Relaxed structures: Sb3AsS6

Sheets with different numbers of (100) layers were taken from layered Sb3AsS6, stacked as in the bulk. Indices refer to the conventional cell of the ordered crystal (P21/m). Each sheet stands free in vacuum, and its atoms and in-plane lattice relaxed.

A sheet of Sb3AsS6 (P21/m), 1 layer, relaxed in rVV10:
20
Lattice="11.3123 0 0 0 3.7461 0 0 0 23.1667" pbc="T T F"
Sb 6.119 2.81 6.33
S 4.425 0.937 6.497
S 9.877 2.81 6.547
As 9.931 0.937 8.074
S 0.936 0.937 8.387
S 6.914 2.81 8.701
Sb 5.257 0.937 9.888
Sb 1.211 2.81 10.379
S 10.054 2.81 10.677
S 7.132 0.937 11.566
S 4.181 2.81 11.6
S 1.258 0.937 12.49
Sb 10.101 0.937 12.788
Sb 6.055 2.81 13.278
S 4.398 0.937 14.466
S 10.376 2.81 14.779
As 1.382 2.81 15.093
S 1.435 0.937 16.619
S 6.887 2.81 16.669
Sb 5.194 0.937 16.837

A sheet of Sb3AsS6 (P21/m), 2 layers, relaxed in rVV10:
40
Lattice="12.1277 0 0 0 3.8108 0 0 0 34.3728" pbc="T T F"
S 7.017 0.953 5.83
Sb 8.659 2.858 6.191
S 0.104 2.858 7.194
As 11.917 0.953 8.668
S 8.667 2.858 8.688
Sb 6.723 0.953 9.303
S 2.002 0.953 9.503
S 5.012 2.858 10.44
S 11.471 2.858 11.028
Sb 1.83 2.858 11.442
S 7.958 0.953 11.479
Sb 6.255 2.858 12.654
Sb 10.8 0.953 12.967
S 1.13 0.953 13.546
S 4.535 0.953 13.692
S 10.432 2.858 14.913
S 7.254 2.858 15.626
As 0.49 2.858 15.754
Sb 5.598 0.953 16.038
S 3.202 2.858 17.094
S 0.024 0.953 17.278
Sb 9.756 2.858 18.335
As 2.736 0.953 18.619
S 8.1 0.953 18.747
S 4.921 0.953 19.46
S 10.819 2.858 20.681
S 2.096 2.858 20.827
Sb 4.554 2.858 21.406
Sb 9.098 0.953 21.719
Sb 1.396 0.953 22.931
S 7.395 2.858 22.894
S 3.882 0.953 23.344
S 10.341 0.953 23.933
S 1.224 2.858 24.869
Sb 8.631 2.858 25.07
S 6.686 0.953 25.685
As 3.437 2.858 25.705
S 3.122 0.953 27.179
Sb 6.695 0.953 28.182
S 8.337 2.858 28.543
